Relaxed structures: Y2CuGe6

Films of Y2CuGe6 with (010) faces were cut to different thicknesses. Each has the bulk's composition, and bare surfaces. The in-plane lattice was held at the bulk's, and all atoms relaxed.

Y2CuGe6 (Amm2), relaxed in PBEsol (GPAW):
{"group": "Amm2", "cell": {"a": 4.043, "b": 3.984, "c": 21.167}, "sites": [["Cu", "2b", 0.5, 0, 0.4456], ["Ge", "2a", 0, 0, 0.2681], ["Ge", "2a", 0, 0, 0.3848], ["Ge", "2b", 0.5, 0, 0.1275], ["Ge", "2b", 0.5, 0, 0.5543], ["Ge", "2b", 0.5, 0, 0.7673], ["Ge", "2b", 0.5, 0, 0.8842], ["Y", "2a", 0, 0, 0.0021], ["Y", "2a", 0, 0, 0.665]]}

The (010) surface of Y2CuGe6 (Amm2), 4.0 Å film, relaxed in PBEsol (GPAW):
18
Lattice="21.1667 0 0 0 4.0431 0 0 0 14.995" pbc="T T F"
Ge 2.181 0 5.734
Cu 0.882 2.022 5.848
Ge 8.708 2.022 6.224
Ge 4.578 0 6.258
Ge 19.716 2.022 6.293
Y 10.658 0 7.104
Ge 15.597 2.022 7.233
Y 17.735 0 7.336
Ge 13.102 2.022 7.352
Ge 2.519 2.022 7.643
Y 7.152 0 7.659
Ge 5.014 2.022 7.762
Y 0.074 0 7.891
Ge 15.161 0 8.737
Ge 9.132 2.022 8.702
Ge 19.292 2.022 8.771
Cu 11.465 2.022 9.147
Ge 12.765 0 9.261

The (010) surface of Y2CuGe6 (Amm2), 6.0 Å film, relaxed in PBEsol (GPAW):
27
Lattice="21.1667 0 0 0 4.0431 0 0 0 16.9901" pbc="T T F"
Ge 8.367 2.022 6.328
Ge 12.966 2.022 6.306
Ge 19.845 2.022 6.336
Ge 2.281 0 6.447
Y 10.622 0 6.538
Y 17.679 0 6.547
Cu 1.02 2.022 6.58
Ge 15.409 2.022 6.726
Ge 4.779 0 6.838
Y 7.25 0 8.495
Ge 13.024 0 8.495
Ge 15.45 0 8.495
Y 20.978 0 8.495
Ge 2.466 2.022 8.495
Ge 5.001 2.022 8.495
Ge 9.521 2.022 8.495
Cu 11.848 2.022 8.495
Ge 18.581 2.022 8.495
Ge 4.779 0 10.152
Ge 15.409 2.022 10.264
Y 17.679 0 10.443
Cu 1.02 2.022 10.41
Ge 2.281 0 10.543
Y 10.622 0 10.452
Ge 8.367 2.022 10.662
Ge 12.966 2.022 10.684
Ge 19.845 2.022 10.654

The (010) surface of Y2CuGe6 (Amm2), 8.0 Å film, relaxed in PBEsol (GPAW):
36
Lattice="21.1667 0 0 0 4.0431 0 0 0 18.9851" pbc="T T F"
Ge 2.227 0 6.157
Ge 19.753 2.022 6.242
Cu 0.947 2.022 6.36
Ge 8.449 2.022 6.459
Y 17.599 0 6.567
Ge 12.93 2.022 6.61
Y 10.627 0 6.795
Ge 15.427 2.022 6.843
Ge 4.59 0 6.863
Ge 2.593 2.022 8.077
Y 20.985 0 8.231
Y 7.207 0 8.385
Ge 13.064 0 8.438
Ge 5.089 2.022 8.405
Ge 18.508 2.022 8.442
Ge 15.517 0 8.549
Ge 9.532 2.022 8.668
Cu 11.853 2.022 8.938
Cu 1.269 2.022 10.047
Ge 20.115 2.022 10.318
Ge 4.934 0 10.436
Ge 2.48 0 10.547
Ge 7.925 2.022 10.543
Y 17.79 0 10.6
Ge 15.673 2.022 10.581
Y 10.401 0 10.754
Ge 13.177 2.022 10.908
Ge 15.174 0 12.122
Ge 4.844 2.022 12.142
Y 0.044 0 12.19
Y 7.015 0 12.418
Ge 2.346 2.022 12.375
Ge 19.032 2.022 12.526
Cu 11.531 2.022 12.625
Ge 9.17 2.022 12.744
Ge 12.81 0 12.828
